Relaxed structures: B2PAs

In B2PAs, every P atom was replaced by N or Sb. Each began in the structure of B2PAs, and the atoms and the lattice relaxed within its symmetry.

B2PAs (Cm), relaxed in r2SCAN (VASP):
{"group": "Cm", "cell": {"a": 12.261, "b": 3.277, "c": 7.862, "beta": 106.17}, "sites": [["As", "2a", 0.0689, 0.5, 0.7614], ["As", "2a", 0.2352, 0, 0.101], ["As", "2a", 0.3475, 0.5, 0.8196], ["B", "2a", 0.0551, 0, 0.6012], ["B", "2a", 0.1068, 0, 0.2267], ["B", "2a", 0.2222, 0.5, 0.9447], ["B", "2a", 0.2766, 0.5, 0.5453], ["B", "2a", 0.393, 0, 0.2831], ["B", "2a", 0.4475, 0, 0.8982], ["P", "2a", 0.0134, 0.5, 0.1572], ["P", "2a", 0.18, 0, 0.4824], ["P", "2a", 0.404, 0.5, 0.4291]]}

B2PAs (Cm), relaxed in PBEsol (VASP):
{"group": "Cm", "cell": {"a": 12.23, "b": 3.27, "c": 7.843, "beta": 106.14}, "sites": [["As", "2a", 0.0688, 0.5, 0.7612], ["As", "2a", 0.2352, 0, 0.1013], ["As", "2a", 0.3475, 0.5, 0.8193], ["B", "2a", 0.0552, 0, 0.6008], ["B", "2a", 0.1065, 0, 0.2269], ["B", "2a", 0.2221, 0.5, 0.9448], ["B", "2a", 0.2766, 0.5, 0.5449], ["B", "2a", 0.3931, 0, 0.2834], ["B", "2a", 0.4476, 0, 0.8985], ["P", "2a", 0.0134, 0.5, 0.1574], ["P", "2a", 0.1801, 0, 0.4825], ["P", "2a", 0.404, 0.5, 0.429]]}

B2NAs (Cm), relaxed in r2SCAN (VASP):
{"group": "Cm", "cell": {"a": 12.833, "b": 2.696, "c": 7.955, "beta": 116.98}, "sites": [["As", "2a", 0.1823, 0, 0.1788], ["As", "2a", 0.2584, 0.5, 0.8756], ["As", "2a", 0.4794, 0, 0.2322], ["B", "2a", 0.0211, 0.5, 0.6765], ["B", "2a", 0.0454, 0.5, 0.0314], ["B", "2a", 0.0756, 0, 0.4559], ["B", "2a", 0.2229, 0, 0.4845], ["B", "2a", 0.3058, 0, 0.0914], ["B", "2a", 0.3806, 0.5, 0.7551], ["N", "2a", 0.028, 0, 0.5964], ["N", "2a", 0.2876, 0.5, 0.5567], ["N", "2a", 0.4631, 0, 0.8154]]}

B2NAs (Cm), relaxed in PBEsol (VASP):
{"group": "Cm", "cell": {"a": 12.788, "b": 2.692, "c": 7.924, "beta": 117.15}, "sites": [["As", "2a", 0.1816, 0, 0.1801], ["As", "2a", 0.2563, 0.5, 0.8725], ["As", "2a", 0.4794, 0, 0.2323], ["B", "2a", 0.0231, 0.5, 0.6792], ["B", "2a", 0.0451, 0.5, 0.0324], ["B", "2a", 0.0757, 0, 0.4559], ["B", "2a", 0.223, 0, 0.4828], ["B", "2a", 0.3048, 0, 0.0917], ["B", "2a", 0.3818, 0.5, 0.7548], ["N", "2a", 0.0285, 0, 0.5972], ["N", "2a", 0.2876, 0.5, 0.5557], ["N", "2a", 0.4632, 0, 0.8156]]}

B2SbAs (Cm), relaxed in r2SCAN (VASP):
{"group": "Cm", "cell": {"a": 13.212, "b": 3.537, "c": 8.486, "beta": 106.03}, "sites": [["As", "2a", 0.0688, 0.5, 0.7685], ["As", "2a", 0.2372, 0, 0.0906], ["As", "2a", 0.3466, 0.5, 0.8199], ["B", "2a", 0.0558, 0, 0.6265], ["B", "2a", 0.1202, 0, 0.2152], ["B", "2a", 0.2224, 0.5, 0.9429], ["B", "2a", 0.2803, 0.5, 0.5726], ["B", "2a", 0.3825, 0, 0.2666], ["B", "2a", 0.4404, 0, 0.8761], ["Sb", "2a", 0.0151, 0.5, 0.1462], ["Sb", "2a", 0.1807, 0, 0.4925], ["Sb", "2a", 0.4, 0.5, 0.4322]]}

B2SbAs (Cm), relaxed in PBEsol (VASP):
{"group": "Cm", "cell": {"a": 13.162, "b": 3.525, "c": 8.456, "beta": 106.0}, "sites": [["As", "2a", 0.0689, 0.5, 0.7687], ["As", "2a", 0.2373, 0, 0.0902], ["As", "2a", 0.3467, 0.5, 0.8204], ["B", "2a", 0.0557, 0, 0.6269], ["B", "2a", 0.1204, 0, 0.2152], ["B", "2a", 0.2224, 0.5, 0.9428], ["B", "2a", 0.2803, 0.5, 0.5728], ["B", "2a", 0.3825, 0, 0.2664], ["B", "2a", 0.4403, 0, 0.8759], ["Sb", "2a", 0.0152, 0.5, 0.1463], ["Sb", "2a", 0.1804, 0, 0.4922], ["Sb", "2a", 0.4, 0.5, 0.4323]]}
